Crystal record: W3Ag2Ni (P4/mmm)

W3Ag2Ni was derived from W3Ir2Rh (P4/mmm) by replacing Rh by Ni, then replacing Ir by Ag.

We optimised the atoms and lattice with plane-wave r2SCAN in our DFT code, keeping the symmetry. For comparison we relaxed it with the hybrid HSE06 (our DFT code), PBEsol (our DFT code) and the machine-learned potential PET-OMat-S.

Computing times, on virtual CPUs of a shared AMD EPYC server
Method | k-points | One run
r2SCAN (our DFT code) | 14×14×3 | 40 s on 1 CPU
PBEsol (our DFT code) | 14×14×3 | 31 s on 1 CPU
r2SCAN+rVV10 (our DFT code) | 14×14×3 | 26 s on 1 CPU
MS-B86bl (VASP) | 14×14×3 | not given
HSE03 (our DFT code) | 11×11×3 | 36 s on 4 CPUs
HSE06 (our DFT code) | 11×11×3 | 35 s on 4 CPUs
PET-OMat-S | n/a | under 1 s on 1 CPU
PBEsol+DMFT (w2dynamics) | 18×18×4 | not given
One run is the wall time to compute the 6-atom cell from scratch, at fixed geometry with those k-points, plus any analysis of its bands, orbitals and charges, which differs between methods. DMFT's k-points and times are for primitive cells, which can have fewer atoms, and one run covers its bands and all the iterations of its loop.

The properties listed below are for a state with no moment on Ni. HSE06 tends to make a metal's bands too wide and its moments too large, so a GGA is often nearer to measurement. The density of states is a broadened average over interpolated bands, and can be 20% or more from the value at the Fermi level itself.

The crystal is tetragonal (P4/mmm). Its primitive cell in POSCAR format:
W3Ag2Ni
1.0
2.6744 0 0
0 2.6744 0
0 0 12.7105
Ni W Ag
1 3 2
Direct
0.5 0.5 0.5
0 0 0
0 0 0.3569
0 0 0.6431
0.5 0.5 0.1786
0.5 0.5 0.8214

At 0 K, PBEsol finds no imaginary vibration at the zone centre. In r2SCAN it is unstable against its elements.

Formation energy (eV/atom): r2SCAN gives 0.546, HSE06 gives 0.644, PBEsol gives 0.449, PET-OMat-S gives 0.493
Volume per atom (Å³): r2SCAN gives 15.15, HSE06 gives 15.10, PBEsol gives 14.89, PET-OMat-S gives 15.47
Bulk modulus (GPa): r2SCAN gives 223, HSE06 gives 223, PBEsol gives 234, PET-OMat-S gives 197
Density of states at E_F (states/eV per atom): r2SCAN gives 0.78, HSE06 gives 0.60, PBEsol gives 0.80
Shear modulus (GPa): r2SCAN gives 64, HSE06 gives 69, PBEsol gives 76, PET-OMat-S gives 47
Debye temperature from elasticity (K): r2SCAN gives 279, HSE06 gives 290, PBEsol gives 302, PET-OMat-S gives 241
Highest phonon at Γ (cm⁻¹): HSE06 gives 202, PBEsol gives 207, PET-OMat-S gives 203

It has no band gap in r2SCAN, and the states at the Fermi level are mainly W d. It has none in HSE03 or HSE06 either. Dynamical mean-field theory (PBEsol+DMFT in w2dynamics; U = 8.5 eV and J = 0.93 eV on Ni d) describes the paramagnet at 600 K. Such results depend on U and J. The paramagnet is a Fermi liquid. It has a mass enhancement of 1.1 and no large unscreened d moment.